Mo5WCo2 (P-4m2)

Mo5WCo2 was built from Mo3Al (Pm-3n) by replacing Al by Co, then replacing 16.7% of the Mo by W in an ordered pattern.

Method
We optimised the atoms and lattice with plane-wave r2SCAN, keeping the symmetry. For comparison we relaxed it with the hybrid HSE12s, PBEsol and the machine-learned potential SevenNet-0.

Computing times, on virtual CPUs of a shared AMD EPYC server
Method | k-points | One run
r2SCAN | 7×7×7 | 2.4 min on 1 CPU
PBEsol | 7×7×7 | 79 s on 1 CPU
HSE12s | 6×6×6 | 2.7 min on 8 CPUs
SevenNet-0 | n/a | under 1 s on 1 CPU
PBEsol+DMFT (w2dynamics) | 8×8×8 | not given
One run is the wall time to compute the 8-atom cell from scratch, at fixed geometry with those k-points, plus any analysis of its bands, orbitals and charges, which differs between methods. DMFT's k-points and times are for primitive cells, which can have fewer atoms, and one run covers its bands and all the iterations of its loop.

r2SCAN tends to overstate a metal's moments. HSE12s tends to make a metal's bands too wide and its moments too large, so a GGA is often nearer to measurement. HSE12s is a refit of the screened hybrid HSE06, with more exact exchange of half the range. The density of states is a broadened average over interpolated bands, and can be 20% or more from the value at the Fermi level itself. The spins were started parallel, and another order may lie lower.

Structure
The crystal is tetragonal (P-4m2). Its primitive cell in extended XYZ format, in Å:
8
Lattice="4.905 0 0 0 4.867 0 0 0 4.867" pbc="T T T"
Co 0.004 0 0
Co 2.448 2.433 2.433
W 1.226 0 2.433
Mo 3.679 0 2.433
Mo 2.451 3.652 0
Mo 2.451 1.215 0
Mo 0.001 2.433 3.649
Mo 0.001 2.433 1.218

Properties
Property | r2SCAN | HSE12s | PBEsol | SevenNet-0
Formation energy (eV/atom) | 0.108 | n/a | 0.064 | −0.057
Spin moment per atom (μB) | 0.55 | 0.75 | 0.32 | n/a
Volume per atom (Å³) | 14.52 | n/a | 14.16 | 14.80
Bulk modulus (GPa) | n/a | n/a | 275 | 283
Density of states within 0.4 eV of E_F (states/eV per atom) | 0.81 | 0.50 | 1.12 | n/a
Shear modulus (GPa) | n/a | n/a | 124 | 71
Debye temperature from elasticity (K) | n/a | n/a | 453 | 350

It has no band gap in r2SCAN, and the states at the Fermi level are mainly Mo d and Co d. It has none in HSE12s either. Dynamical mean-field theory (PBEsol+DMFT in w2dynamics; U = 7.3 eV and J = 0.88 eV on Co d; U = 3.2 eV and J = 0.53 eV on Mo d) describes the paramagnet at 600 K. Such results depend on U and J. The paramagnet is a Fermi liquid. It has a mass enhancement of 1.4 and no large unscreened d moment.

Stability
At 0 K, r2SCAN finds no imaginary vibration at the zone centre. In r2SCAN it is unstable against its elements.